Relaxed structures: AuSbS2

Sheets with different numbers of (001) layers were taken from layered AuSbS2, stacked as in the bulk. Indices refer to the conventional cell of the ordered crystal (P4mm). Each sheet stands free in vacuum, and its atoms and in-plane lattice relaxed.

A sheet of AuSbS2 (P4mm), 1 layer, relaxed in PBE+D3(BJ) (VASP):
4
Lattice="4.8502 0 0 0 4.8502 0 0 0 14.3295" pbc="T T F"
Sb 0 0 6.497
S 2.425 0 7.623
S 0 2.425 7.623
Au 2.425 2.425 7.855

A sheet of AuSbS2 (P4mm), 2 layers, relaxed in PBE+D3(BJ) (VASP):
8
Lattice="4.86 0 0 0 4.86 0 0 0 17.9332" pbc="T T F"
Sb 0 0 6.407
S 2.43 0 7.503
S 0 2.43 7.503
Au 2.43 2.43 7.786
Sb 0 0 10.206
S 2.43 0 11.351
S 0 2.43 11.351
Au 2.43 2.43 11.503

A sheet of AuSbS2 (P4mm), 3 layers, relaxed in PBE+D3(BJ) (VASP):
12
Lattice="4.8795 0 0 0 4.8795 0 0 0 21.5368" pbc="T T F"
Sb 0 0 6.463
S 2.44 0 7.54
S 0 2.44 7.54
Au 2.44 2.44 7.831
Sb 0 0 10.129
S 2.44 0 11.254
S 0 2.44 11.254
Au 2.44 2.44 11.486
Sb 0 0 13.765
S 2.44 0 14.893
S 0 2.44 14.893
Au 2.44 2.44 14.988
